Relaxed structures: NbAs2

The crystal structure of NbAs2 was changed from C2/m to pyrite or C2. The composition was held, and the atoms and the lattice relaxed within each structure's symmetry.

NbAs2 (Pa-3), unstable to distortion according to a learned potential, relaxed in r2SCAN (VASP):
{"group": "Pa-3", "cell": {"a": 6.355}, "sites": [["As", "8c", 0.1147, 0.6147, 0.8853], ["Nb", "4a", 0, 0, 0]]}
